Relaxed structures: CuF3

One point defect at a time was put into a sheet of CuF3: F vacancy; Cu vacancy. The perfect cell has 32 atoms. Its lattice was held, and the atoms relaxed.

A sheet of CuF3, spin-polarized, relaxed in HSE06:
32
Lattice="-5.032 -8.6985 0 10.0491 -0.0086 0 0 0 15.0933" pbc="T T F"
F -2.855 -8.119 6.533
F 2.17 -8.123 6.533
F -0.59 -6.527 6.533
F 4.434 -6.531 6.533
F -2.852 -4.93 6.533
F 2.172 -4.935 6.533
F -0.339 -3.77 6.533
F 4.686 -3.774 6.533
F 1.926 -2.177 6.533
F 6.95 -2.182 6.533
F -0.336 -0.581 6.533
F 4.688 -0.585 6.533
Cu -1.263 -7.977 7.547
Cu 3.762 -7.981 7.547
Cu -1.26 -5.076 7.547
Cu 3.764 -5.08 7.547
Cu 1.253 -3.627 7.547
Cu 6.278 -3.632 7.547
Cu 1.256 -0.726 7.547
Cu 6.28 -0.731 7.547
F -4.696 -8.117 8.56
F 0.329 -8.122 8.56
F -1.933 -6.525 8.56
F 3.091 -6.53 8.56
F 0.331 -4.933 8.56
F 5.356 -4.937 8.56
F -2.18 -3.768 8.56
F 2.845 -3.772 8.56
F 0.583 -2.176 8.56
F 5.607 -2.181 8.56
F 2.847 -0.584 8.56
F 7.872 -0.588 8.56

A sheet of CuF3, spin-polarized, relaxed in PBEsol:
32
Lattice="-5.0407 -8.7135 0 10.0665 -0.0086 0 0 0 15.0933" pbc="T T F"
F -2.867 -8.12 6.518
F 2.166 -8.124 6.518
F -0.576 -6.538 6.518
F 4.457 -6.542 6.518
F -2.865 -4.952 6.518
F 2.169 -4.956 6.518
F -0.347 -3.763 6.518
F 4.686 -3.768 6.518
F 1.944 -2.181 6.518
F 6.977 -2.185 6.518
F -0.344 -0.595 6.518
F 4.689 -0.599 6.518
Cu -1.265 -7.99 7.547
Cu 3.768 -7.995 7.547
Cu -1.263 -5.084 7.547
Cu 3.771 -5.089 7.547
Cu 1.255 -3.634 7.547
Cu 6.288 -3.638 7.547
Cu 1.258 -0.728 7.547
Cu 6.291 -0.732 7.547
F -4.696 -8.118 8.575
F 0.337 -8.123 8.575
F -1.951 -6.537 8.575
F 3.082 -6.541 8.575
F 0.339 -4.955 8.575
F 5.373 -4.959 8.575
F -2.176 -3.762 8.575
F 2.857 -3.766 8.575
F 0.569 -2.18 8.575
F 5.602 -2.184 8.575
F 2.86 -0.598 8.575
F 7.893 -0.602 8.575

A sheet of CuF3, spin-polarized, relaxed in r2SCAN:
32
Lattice="-5.0076 -8.6562 0 10.0003 -0.0086 0 0 0 15.0933" pbc="T T F"
F -2.85 -8.064 6.524
F 2.15 -8.068 6.524
F -0.57 -6.495 6.524
F 4.43 -6.499 6.524
F -2.847 -4.922 6.524
F 2.153 -4.926 6.524
F -0.346 -3.736 6.524
F 4.654 -3.74 6.524
F 1.934 -2.167 6.524
F 6.934 -2.171 6.524
F -0.343 -0.594 6.524
F 4.657 -0.598 6.524
Cu -1.257 -7.938 7.547
Cu 3.743 -7.942 7.547
Cu -1.254 -5.051 7.547
Cu 3.746 -5.055 7.547
Cu 1.247 -3.61 7.547
Cu 6.247 -3.614 7.547
Cu 1.249 -0.723 7.547
Cu 6.25 -0.727 7.547
F -4.664 -8.063 8.57
F 0.336 -8.067 8.57
F -1.941 -6.494 8.57
F 3.059 -6.498 8.57
F 0.339 -4.924 8.57
F 5.339 -4.929 8.57
F -2.16 -3.735 8.57
F 2.84 -3.739 8.57
F 0.562 -2.166 8.57
F 5.563 -2.17 8.57
F 2.842 -0.596 8.57
F 7.843 -0.601 8.57

A sheet of CuF3, spin-polarized, relaxed in r2SCAN+D3(BJ)-ATM:
32
Lattice="-4.996 -8.6362 0 9.9771 -0.0085 0 0 0 15.0933" pbc="T T F"
F -2.845 -8.042 6.523
F 2.143 -8.047 6.523
F -0.565 -6.48 6.523
F 4.424 -6.484 6.523
F -2.842 -4.914 6.523
F 2.146 -4.918 6.523
F -0.347 -3.724 6.523
F 4.641 -3.728 6.523
F 1.933 -2.162 6.523
F 6.922 -2.166 6.523
F -0.344 -0.595 6.523
F 4.644 -0.6 6.523
Cu -1.254 -7.919 7.547
Cu 3.735 -7.924 7.547
Cu -1.251 -5.039 7.547
Cu 3.737 -5.043 7.547
Cu 1.244 -3.601 7.547
Cu 6.233 -3.606 7.547
Cu 1.247 -0.721 7.547
Cu 6.235 -0.725 7.547
F -4.651 -8.041 8.57
F 0.337 -8.045 8.57
F -1.941 -6.479 8.57
F 3.048 -6.483 8.57
F 0.34 -4.916 8.57
F 5.328 -4.921 8.57
F -2.154 -3.723 8.57
F 2.835 -3.727 8.57
F 0.557 -2.161 8.57
F 5.546 -2.165 8.57
F 2.838 -0.598 8.57
F 7.826 -0.602 8.57

A neutral F vacancy in a sheet of CuF3, 32-atom cell, spin-polarized, relaxed in HSE06:
31
Lattice="-5.032 -8.6985 0 10.0491 -0.0086 0 0 0 15.0933" pbc="T T F"
F -2.886 -8.123 6.505
F 2.176 -8.122 6.514
F -0.644 -6.557 6.473
F 4.446 -6.56 6.505
F 2.17 -4.943 6.529
F 4.686 -3.836 6.473
F 1.923 -2.171 6.514
F -0.354 -0.611 6.537
F 4.682 -0.591 6.529
F -0.3 -3.819 6.593
F 6.888 -2.172 6.593
Cu -1.289 -7.981 7.511
Cu 3.76 -7.991 7.536
Cu 3.773 -5.105 7.511
Cu 1.247 -0.733 7.536
Cu 1.307 -3.618 7.567
Cu 6.261 -0.679 7.567
Cu -1.121 -5.129 7.651
Cu 6.162 -3.538 7.651
F -2.238 -3.868 8.447
F 0.308 -8.034 8.523
F -1.967 -6.546 8.53
F 3.092 -6.539 8.54
F 5.355 -4.977 8.53
F 2.931 -3.747 8.523
F 2.839 -0.588 8.54
F -4.699 -8.123 8.551
F 0.615 -2.175 8.575
F 7.857 -0.56 8.575
F 0.495 -4.893 8.68
F 5.561 -2.019 8.68

A neutral F vacancy in a sheet of CuF3, 32-atom cell, spin-polarized, relaxed in PBEsol:
31
Lattice="-5.0407 -8.7135 0 10.0665 -0.0086 0 0 0 15.0933" pbc="T T F"
F -2.897 -8.13 6.482
F 2.169 -8.133 6.498
F 4.463 -6.573 6.482
F -0.642 -6.533 6.474
F 2.176 -4.958 6.508
F 4.723 -3.822 6.474
F 1.935 -2.183 6.498
F -0.364 -0.629 6.52
F 4.684 -0.594 6.508
F -0.33 -3.81 6.589
F 6.928 -2.194 6.589
Cu -1.295 -7.99 7.508
Cu 3.764 -8.007 7.533
Cu 3.786 -5.114 7.508
Cu 1.249 -0.737 7.533
Cu 1.304 -3.63 7.569
Cu 6.269 -0.687 7.569
Cu -1.154 -5.127 7.653
Cu 6.198 -3.565 7.653
F 0.312 -8.034 8.536
F -2.014 -6.543 8.531
F 5.398 -5.016 8.531
F -2.227 -3.85 8.505
F 2.946 -3.743 8.536
F -4.699 -8.122 8.559
F 3.085 -6.546 8.55
F 0.602 -2.179 8.592
F 2.854 -0.598 8.55
F 7.877 -0.573 8.592
F 0.496 -4.924 8.68
F 5.551 -2.034 8.68

A neutral F vacancy in a sheet of CuF3, 32-atom cell, spin-polarized, relaxed in r2SCAN:
31
Lattice="-5.0076 -8.6562 0 10.0003 -0.0086 0 0 0 15.0933" pbc="T T F"
F -2.883 -8.073 6.492
F 2.153 -8.071 6.506
F -0.632 -6.496 6.478
F 4.439 -6.532 6.492
F 2.162 -4.93 6.513
F 4.684 -3.795 6.478
F 1.93 -2.166 6.506
F -0.364 -0.63 6.531
F 4.649 -0.592 6.513
F -0.322 -3.777 6.587
F 6.886 -2.17 6.587
Cu 3.739 -7.956 7.537
Cu -1.288 -7.937 7.51
Cu 3.762 -5.081 7.51
Cu 1.24 -0.734 7.537
Cu -1.144 -5.089 7.649
Cu 1.299 -3.608 7.567
Cu 6.159 -3.537 7.649
Cu 6.225 -0.681 7.567
F 0.31 -7.981 8.531
F -1.999 -6.503 8.529
F 3.063 -6.503 8.548
F 5.36 -4.984 8.529
F -2.207 -3.814 8.498
F 2.928 -3.719 8.531
F 2.836 -0.596 8.548
F -4.669 -8.071 8.559
F 0.597 -2.17 8.587
F 7.822 -0.573 8.587
F 0.496 -4.902 8.667
F 5.504 -2.023 8.667

A neutral F vacancy in a sheet of CuF3, 32-atom cell, spin-polarized, relaxed in r2SCAN+D3(BJ)-ATM:
31
Lattice="-4.996 -8.6362 0 9.9771 -0.0085 0 0 0 15.0933" pbc="T T F"
F -2.881 -8.051 6.491
F 2.146 -8.049 6.506
F -0.633 -6.475 6.478
F 4.434 -6.52 6.491
F 2.158 -4.921 6.51
F 4.679 -3.785 6.478
F 1.93 -2.161 6.506
F -0.367 -0.635 6.532
F 4.635 -0.591 6.51
F -0.325 -3.762 6.588
F 6.878 -2.166 6.588
Cu -1.287 -7.916 7.509
Cu 3.729 -7.939 7.537
Cu 3.757 -5.071 7.509
Cu 1.236 -0.733 7.537
Cu 1.297 -3.601 7.566
Cu 6.209 -0.68 7.566
Cu -1.146 -5.073 7.651
Cu 6.151 -3.531 7.651
F 0.309 -7.958 8.531
F -2.005 -6.485 8.528
F 3.052 -6.488 8.548
F 5.355 -4.979 8.528
F -2.196 -3.797 8.51
F 2.925 -3.708 8.531
F 2.831 -0.597 8.548
F -4.658 -8.052 8.562
F 0.593 -2.168 8.589
F 7.802 -0.575 8.589
F 0.496 -4.899 8.664
F 5.483 -2.021 8.664

A neutral Cu vacancy in a sheet of CuF3, 32-atom cell, spin-polarized, relaxed in PBEsol:
31
Lattice="-5.0407 -8.7135 0 10.0665 -0.0086 0 0 0 15.0933" pbc="T T F"
F 2.138 -8.174 6.465
F -2.872 -8.114 6.526
F 4.472 -6.766 6.534
F -0.569 -6.537 6.526
F -2.807 -4.951 6.465
F 1.968 -4.857 6.534
F 4.872 -3.643 6.534
F 1.915 -2.132 6.465
F 4.686 -0.607 6.526
F -0.299 -3.735 6.568
F 6.977 -2.241 6.568
F 9.674 -0.576 6.568
Cu -1.265 -7.99 7.547
Cu 3.768 -7.976 7.547
Cu -1.263 -5.089 7.547
Cu 1.271 -3.643 7.547
Cu 6.272 -3.647 7.547
Cu 1.262 -0.725 7.547
Cu 6.287 -0.729 7.547
F 7.842 -3.742 8.525
F 0.569 -2.236 8.525
F 7.941 -0.574 8.525
F -4.669 -8.169 8.628
F 0.342 -8.117 8.568
F 3.067 -6.764 8.56
F -1.959 -6.535 8.568
F 0.282 -4.954 8.628
F 5.574 -4.86 8.56
F 2.671 -3.641 8.56
F 5.632 -2.135 8.628
F 2.862 -0.605 8.568

A neutral Cu vacancy in a sheet of CuF3, 32-atom cell, spin-polarized, relaxed in r2SCAN:
31
Lattice="-5.0076 -8.6562 0 10.0003 -0.0086 0 0 0 15.0933" pbc="T T F"
F -2.855 -8.062 6.531
F 2.129 -8.111 6.476
F 4.446 -6.701 6.544
F -0.565 -6.492 6.531
F -2.799 -4.919 6.476
F 1.97 -4.839 6.544
F 4.821 -3.625 6.544
F 1.907 -2.127 6.476
F 4.657 -0.603 6.531
F -0.297 -3.71 6.57
F 6.932 -2.227 6.57
F 9.61 -0.573 6.57
Cu -1.257 -7.938 7.547
Cu 3.743 -7.912 7.547
Cu -1.254 -5.053 7.547
Cu 1.273 -3.625 7.547
Cu 6.221 -3.629 7.547
Cu 1.252 -0.721 7.547
Cu 6.247 -0.726 7.547
F 3.042 -6.7 8.549
F 5.522 -4.842 8.549
F 7.791 -3.717 8.524
F 2.673 -3.624 8.549
F 0.564 -2.221 8.524
F 7.89 -0.571 8.524
F -4.643 -8.106 8.617
F 0.341 -8.064 8.563
F -1.946 -6.491 8.563
F 0.291 -4.921 8.617
F 5.589 -2.13 8.617
F 2.842 -0.602 8.563

A neutral Cu vacancy in a sheet of CuF3, 32-atom cell, spin-polarized, relaxed in r2SCAN+D3(BJ)-ATM:
31
Lattice="-4.996 -8.6362 0 9.9771 -0.0085 0 0 0 15.0933" pbc="T T F"
F 2.122 -8.087 6.477
F -2.85 -8.04 6.529
F 4.438 -6.677 6.544
F -0.561 -6.477 6.529
F -2.797 -4.912 6.477
F 1.972 -4.833 6.544
F 4.801 -3.62 6.544
F 1.909 -2.123 6.477
F 4.645 -0.605 6.529
F -0.294 -3.7 6.569
F 6.916 -2.224 6.569
F 9.585 -0.57 6.569
Cu -1.254 -7.919 7.547
Cu 3.735 -7.887 7.547
Cu -1.251 -5.041 7.547
Cu 1.275 -3.619 7.547
Cu 6.201 -3.624 7.547
Cu 1.248 -0.72 7.547
Cu 6.233 -0.724 7.547
F 3.034 -6.676 8.549
F 5.502 -4.836 8.549
F 7.77 -3.707 8.524
F 2.675 -3.618 8.549
F 0.563 -2.219 8.524
F 7.874 -0.568 8.524
F -4.63 -8.081 8.616
F 0.342 -8.043 8.564
F -1.945 -6.476 8.564
F 0.294 -4.915 8.616
F 5.57 -2.126 8.616
F 2.837 -0.603 8.564
